Relaxed structures: Fe2P2O7

One point defect at a time was put into Fe2P2O7: O vacancy (site 1 of 4); O interstitial; Cu interstitial. The perfect cell has 44 atoms. Its lattice was held, and the atoms relaxed.

A neutral O vacancy (site 1 of 4) in Fe2P2O7 (P21/c), 44-atom cell, spin-polarized, relaxed in r2SCAN:
{"group": "P-1", "cell": {"a": 6.639, "b": 7.532, "c": 9.902, "alpha": 90.0, "beta": 90.0, "gamma": 101.26}, "sites": [["Fe", "2i", 0.0049, 0.0954, 0.6527], ["Fe", "2i", 0.2512, 0.8711, 0.8379], ["Fe", "2i", 0.2537, 0.649, 0.1675], ["Fe", "2i", 0.4949, 0.6186, 0.6743], ["O", "1g", 0, 0.5, 0.5], ["O", "2i", 0.038, 0.1808, 0.4592], ["O", "2i", 0.052, 0.3145, 0.7947], ["O", "2i", 0.0602, 0.0755, 0.1759], ["O", "2i", 0.1816, 0.6706, 0.6958], ["O", "2i", 0.2046, 0.4349, 0.3047], ["O", "2i", 0.2202, 0.5175, 0.9871], ["O", "2i", 0.2545, 0.1872, 0.9621], ["O", "2i", 0.2824, 0.8958, 0.0444], ["O", "2i", 0.3026, 0.854, 0.3379], ["O", "2i", 0.3106, 0.0472, 0.6719], ["O", "2i", 0.4381, 0.4128, 0.8051], ["O", "2i", 0.4477, 0.1771, 0.1783], ["O", "2i", 0.4738, 0.2828, 0.5046], ["P", "2i", 0.0159, 0.355, 0.3875], ["P", "2i", 0.238, 0.3723, 0.8865], ["P", "2i", 0.2609, 0.0819, 0.1002], ["P", "2i", 0.4975, 0.1111, 0.5795]]}

A neutral O vacancy (site 1 of 4) in Fe2P2O7 (P21/c), 44-atom cell, spin-polarized, relaxed in PBEsol:
{"group": "P-1", "cell": {"a": 6.637, "b": 7.444, "c": 9.779, "alpha": 90.0, "beta": 90.0, "gamma": 97.94}, "sites": [["Fe", "2i", 0.0056, 0.0886, 0.6611], ["Fe", "2i", 0.248, 0.8829, 0.8218], ["Fe", "2i", 0.2532, 0.6464, 0.1786], ["Fe", "2i", 0.4972, 0.633, 0.6977], ["O", "1g", 0, 0.5, 0.5], ["O", "2i", 0.0388, 0.1725, 0.4587], ["O", "2i", 0.0536, 0.3135, 0.7937], ["O", "2i", 0.0635, 0.0799, 0.1691], ["O", "2i", 0.1783, 0.6659, 0.6996], ["O", "2i", 0.2055, 0.4258, 0.3033], ["O", "2i", 0.2117, 0.4863, 0.0059], ["O", "2i", 0.2651, 0.1603, 0.9485], ["O", "2i", 0.2824, 0.8713, 0.046], ["O", "2i", 0.3025, 0.8537, 0.3412], ["O", "2i", 0.3127, 0.06, 0.6664], ["O", "2i", 0.4362, 0.4095, 0.8082], ["O", "2i", 0.447, 0.1577, 0.1743], ["O", "2i", 0.4753, 0.286, 0.4906], ["P", "2i", 0.0174, 0.3511, 0.3869], ["P", "2i", 0.2371, 0.3606, 0.8898], ["P", "2i", 0.2627, 0.0639, 0.095], ["P", "2i", 0.4998, 0.1168, 0.5726]]}

A neutral O vacancy (site 1 of 4) in Fe2P2O7 (P21/c), 44-atom cell, spin-polarized, relaxed in r2SCAN+rVV10:
{"group": "P-1", "cell": {"a": 6.598, "b": 7.441, "c": 9.91, "alpha": 90.0, "beta": 90.0, "gamma": 100.98}, "sites": [["Fe", "2i", 0.0088, 0.0938, 0.6525], ["Fe", "2i", 0.2511, 0.6522, 0.1676], ["Fe", "2i", 0.2528, 0.8675, 0.8406], ["Fe", "2i", 0.4971, 0.6154, 0.6701], ["O", "1g", 0, 0.5, 0.5], ["O", "2i", 0.0393, 0.1779, 0.4562], ["O", "2i", 0.0549, 0.313, 0.7918], ["O", "2i", 0.0563, 0.0785, 0.1733], ["O", "2i", 0.1866, 0.6694, 0.6944], ["O", "2i", 0.2012, 0.4364, 0.3022], ["O", "2i", 0.22, 0.5224, 0.9827], ["O", "2i", 0.2576, 0.1872, 0.9613], ["O", "2i", 0.2842, 0.8945, 0.0473], ["O", "2i", 0.2983, 0.8571, 0.3397], ["O", "2i", 0.3131, 0.0455, 0.6741], ["O", "2i", 0.4424, 0.412, 0.8042], ["O", "2i", 0.446, 0.1808, 0.1799], ["O", "2i", 0.4728, 0.2873, 0.5093], ["P", "2i", 0.0136, 0.3547, 0.3864], ["P", "2i", 0.2408, 0.3738, 0.8845], ["P", "2i", 0.2601, 0.0841, 0.1009], ["P", "2i", 0.4989, 0.111, 0.5806]]}

A neutral O interstitial in Fe2P2O7 (P21/c), 44-atom cell, spin-polarized, relaxed in r2SCAN:
45
Lattice="-3.8134 0 -5.4346 5.2022 0 -5.4462 0 -9.9025 0" pbc="T T T"
P 0.547 -0.991 -9.829
O 0.477 -6.781 -9.461
P 1.77 -5.996 -9.301
O 1.759 -1.763 -9.327
O 1.483 -4.444 -8.882
O -0.316 -0.409 -8.696
Fe -0.645 -8.283 -8.627
O 2.712 -6.589 -8.253
O -0.627 -3.258 -8.171
P 0.575 -4.014 -7.59
O 2.393 -9.4 -7.481
Fe -1.752 -1.682 -7.442
Fe 2.653 -1.499 -7.4
O 0.308 -5.376 -7.026
O 0.285 -8.098 -6.793
O 1.436 -3.078 -6.748
P 1.514 -8.829 -6.341
O 3.848 -4.538 -6.195
Fe 3.496 -6.488 -5.979
Fe -0.996 -6.17 -5.786
O 1.086 -0.296 -5.647
O -0.927 -1.702 -5.495
O 3.52 -1.784 -5.392
O -2.134 -8.158 -5.263
O 2.356 -8.062 -5.33
O -2.877 -5.754 -5.237
O 4.875 -9.593 -5.11
O -0.798 -4.42 -5.007
Fe 2.304 -3.399 -4.829
Fe -2.087 -3.216 -4.729
P 0.115 -1.022 -4.61
O 1.905 -5.279 -4.473
O 0.009 -6.888 -4.133
O 1.054 -1.993 -3.899
O -0.524 -0.041 -3.671
P 1.064 -6.007 -3.444
Fe -1.347 -8.224 -3.289
O -1.283 -2.942 -2.675
O 0.291 -4.945 -2.559
O 1.915 -6.817 -2.474
P -0.445 -3.822 -1.743
O 1.261 -9.825 -1.649
O -0.368 -7.9 -1.393
O 0.666 -3.005 -1.075
P 0.636 -8.831 -0.7

A neutral O interstitial in Fe2P2O7 (P21/c), 44-atom cell, spin-polarized, relaxed in PBEsol:
45
Lattice="-3.9724 0 -5.3163 5.2906 0 -5.2374 0 -9.7791 0" pbc="T T T"
O 0.973 -9.344 -9.99
P 0.477 -0.943 -9.38
O 0.382 -6.688 -9.243
P 1.695 -5.904 -9.074
O 1.69 -1.717 -8.874
O 1.373 -4.363 -8.66
Fe -0.737 -8.111 -8.435
O -0.486 -0.405 -8.3
O 2.642 -6.469 -7.998
O -0.769 -3.237 -7.965
P 0.415 -4.029 -7.381
O 2.535 -9.277 -7.342
Fe -1.888 -1.714 -7.179
O 0.145 -5.414 -6.873
Fe 2.571 -1.673 -6.902
O 0.305 -8.071 -6.697
O 1.272 -3.129 -6.478
P 1.57 -8.753 -6.253
O 3.89 -4.486 -5.968
P -3.334 -8.74 -5.897
Fe 3.523 -6.487 -5.845
Fe -1.171 -6.114 -5.621
O 1.196 -0.427 -5.646
O -0.957 -1.602 -5.316
O 2.336 -7.988 -5.159
O -3.063 -5.701 -5.235
O -2.205 -8.074 -5.119
O 3.684 -1.716 -5.149
O -1.002 -4.35 -4.892
Fe 2.409 -3.28 -4.803
Fe -2.176 -3.047 -4.599
O 1.884 -5.205 -4.464
P 0.18 -0.977 -4.496
O -0.071 -6.79 -4.042
O 1.089 -2.002 -3.787
O -0.278 -9.62 -3.645
P 1.045 -5.925 -3.424
Fe -1.394 -8.069 -3.127
O -1.32 -2.817 -2.584
O 1.904 -6.778 -2.469
O 0.305 -4.835 -2.529
P -0.458 -3.743 -1.693
O 1.128 -0.088 -1.453
O -0.35 -7.808 -1.318
O 0.654 -2.94 -0.997

A neutral Cu interstitial in Fe2P2O7 (P21/c), 44-atom cell, spin-polarized, relaxed in r2SCAN:
45
Lattice="-3.8134 0 -5.4346 5.2022 0 -5.4462 0 -9.9025 0" pbc="T T T"
O 1.016 -9.439 -10.435
P 0.503 -0.927 -9.857
O 0.67 -6.716 -9.637
O 1.712 -1.699 -9.398
P 1.92 -5.944 -9.249
Fe -0.496 -8.263 -8.853
O 1.434 -4.483 -8.766
O -0.395 -0.382 -8.738
O -0.597 -3.161 -8.298
O 2.697 -6.618 -8.129
Fe 2.897 -1.531 -7.653
P 0.541 -3.882 -7.587
Fe -1.79 -1.663 -7.515
O 2.324 -9.497 -7.374
O 0.331 -8.033 -6.938
O 0.082 -5.069 -6.768
O 1.467 -2.964 -6.81
P 1.476 -8.804 -6.316
Fe -0.962 -6.629 -6.061
Fe 3.546 -6.494 -6.107
O 3.857 -4.516 -6.03
O -0.911 -1.818 -5.574
O 3.528 -1.645 -5.509
O 2.342 -7.955 -5.38
O 0.845 -0.009 -5.387
O -2.143 -8.146 -5.318
O -2.432 -5.477 -4.974
Cu -0.107 -4.067 -4.927
Fe 2.446 -3.307 -4.899
Fe -2.313 -3.3 -4.683
P -0.014 -1.074 -4.597
O 1.609 -5.094 -4.34
O -0.032 -6.989 -4.112
O 1.019 -1.995 -3.958
O -0.851 -0.34 -3.56
P 0.98 -6.114 -3.396
Fe -1.381 -8.348 -3.25
O -1.246 -3.254 -2.755
O 2.02 -6.904 -2.619
O 0.171 -5.311 -2.276
P -0.429 -3.96 -1.687
O 1.105 -0.022 -1.578
O -0.359 -7.901 -1.432
O 0.712 -3.12 -1.164
P 0.584 -8.844 -0.692

A neutral Cu interstitial in Fe2P2O7 (P21/c), 44-atom cell, spin-polarized, relaxed in PBEsol:
45
Lattice="-3.9724 0 -5.3163 5.2906 0 -5.2374 0 -9.7791 0" pbc="T T T"
O 0.869 -9.235 -10.025
O 0.85 -6.575 -9.421
O 1.499 -1.661 -9.112
P 2.062 -5.803 -8.921
O -0.666 -0.369 -8.472
O 1.489 -4.387 -8.424
O -0.604 -3.157 -8.042
O 2.775 -6.498 -7.771
Fe 2.916 -1.595 -7.664
O 2.283 -9.381 -7.34
P 0.544 -3.787 -7.255
O 0.322 -7.831 -6.89
O 1.491 -2.807 -6.562
P 1.416 -8.709 -6.288
O 0.054 -4.91 -6.35
Fe -0.992 -6.672 -5.815
Fe 3.637 -6.587 -5.77
O 3.852 -4.439 -5.69
O -1.038 -1.912 -5.506
O 0.649 -0.052 -5.464
O 3.543 -1.559 -5.427
O 2.258 -7.944 -5.252
O -2.27 -8.136 -5.243
O -2.302 -5.306 -4.802
Fe 2.45 -3.143 -4.635
P -0.137 -1.08 -4.579
Cu -0.257 -4.033 -4.545
Fe -2.492 -3.035 -4.465
P 4.245 -0.873 -4.256
O 1.566 -4.911 -4.055
O 0.017 -6.907 -3.974
O 0.92 -1.969 -3.907
Fe 3.452 -7.907 -3.548
O -0.965 -0.339 -3.529
Fe -1.446 -8.163 -3.23
P 1.01 -6.036 -3.194
O -1.179 -3.367 -2.766
O 2.101 -6.839 -2.487
Fe 2.028 -1.766 -2.168
O 0.176 -5.373 -1.984
O -0.36 -7.877 -1.457
P -0.46 -3.974 -1.534
O 0.953 -0.262 -1.455
O 0.676 -3.072 -1.079
P 0.562 -8.829 -0.683

A neutral Cu interstitial in Fe2P2O7 (P21/c), 44-atom cell, spin-polarized, relaxed in r2SCAN+rVV10:
45
Lattice="-3.8059 0 -5.3899 5.1497 0 -5.3717 0 -9.9097 0" pbc="T T T"
O 1 -9.433 -10.287
P 0.464 -0.929 -9.774
O 0.63 -6.717 -9.499
O 1.662 -1.716 -9.304
P 1.873 -5.925 -9.124
Fe -0.522 -8.295 -8.744
O 1.372 -4.449 -8.707
O -0.448 -0.408 -8.654
O -0.659 -3.156 -8.218
O 2.641 -6.554 -7.976
Fe 2.884 -1.502 -7.609
P 0.493 -3.855 -7.514
O 2.323 -9.445 -7.339
O 0.306 -8.043 -6.845
O 0.059 -5.062 -6.707
O 1.423 -2.933 -6.747
P 1.46 -8.814 -6.25
Fe -0.95 -6.619 -5.98
Fe 3.47 -6.477 -5.976
O 3.79 -4.488 -5.92
O -0.96 -1.821 -5.549
O 3.505 -1.603 -5.514
O 0.858 -0.082 -5.398
O 2.306 -7.996 -5.276
O -2.124 -8.145 -5.249
O -2.422 -5.484 -4.931
Fe 2.411 -3.297 -4.868
Cu -0.092 -4.137 -4.833
Fe -2.29 -3.308 -4.663
P -0.034 -1.1 -4.587
O 1.619 -5.175 -4.295
O -0.057 -7.03 -4.026
O 0.992 -2.05 -3.962
O -0.831 -0.352 -3.537
P 0.973 -6.156 -3.327
Fe -1.409 -8.342 -3.181
O -1.256 -3.309 -2.763
O 1.997 -6.952 -2.54
O 0.185 -5.328 -2.207
Fe 1.966 -1.643 -2.067
P -0.439 -3.968 -1.674
O 1.094 -9.882 -1.59
O -0.376 -7.871 -1.381
O 0.689 -3.104 -1.162
P 0.588 -8.817 -0.673
